Computed properties of Tl2Ga2Se3S (Fmm2)

This crystal was modelled from InGaSe2 (I4/mcm) by replacing 25% of the Se by S in an ordered pattern, then replacing In by Tl.

How was it computed?
Structure relaxed by r2SCAN in the program VASP. Also run on that structure: the hybrid HSE06 (VASP). Relaxed separately: PBEsol (VASP).

Computing times, on virtual CPUs of a shared Intel Xeon server
Method | k-points | One run
r2SCAN (VASP) | 8×8×8 | not given
r2SCAN (GPAW) | 8×8×8 | 7.8 min on 8 CPUs
PBEsol (VASP) | 8×8×8 | not given
mBEEF (VASP) | 8×8×8 | not given
LAK (VASP) | 8×8×8 | not given
HSE06 (VASP) | 4×4×4 | not given
One run is the wall time to compute the 8-atom cell from scratch, at fixed geometry with those k-points, plus any analysis of its bands, orbitals and charges, which differs between methods.

A machine-learned potential finds that this structure, once disturbed, distorts and gains at least 5 meV per atom. Spin-orbit coupling is left out of the properties listed below, though the crystal holds Tl. The formation energy's elemental references include the S8 molecule.

Where are the atoms?
The crystal is orthorhombic (Fmm2). Its primitive cell in fractional coordinates:
a, b, c = 6.527, 6.527, 6.561 Å; α, β, γ = 103.82°, 103.82°, 121.32°
Ga 0.2483 0.7483 0.5049
Ga 0.7565 0.2565 0.5049
S 0.1498 0.6498 0.7996
Se 0.8396 0.3396 0.1792
Se 0.662 0.8421 0.504
Se 0.3421 0.162 0.504
Tl 0.7508 0.7508 0.0017
Tl 0.2508 0.2508 0.0017

Ga has 1 S at 2.31 and 3 Se at 2.44 Å.

What is known of its stability?
At 0 K, the machine-learned potential PET-MAD-S 1.6 finds a vibration that is very soft or unstable.

What does the calculation predict?
Property | r2SCAN | HSE06 | PBEsol
Band gap (eV) | 0.86 | 1.09 | 0.30
Formation energy (eV/atom) | −0.693 | n/a | −0.549
Volume per atom (Å³) | 26.06 | n/a | 24.73
Harmonic-mean electron mass (m_e) | 0.341 | n/a | 0.318
Harmonic-mean hole mass (m_e) | 0.66 | n/a | 0.49

In r2SCAN the gap is direct; the valence edge is mainly Se p and Tl s; the conduction edge is mainly Tl p.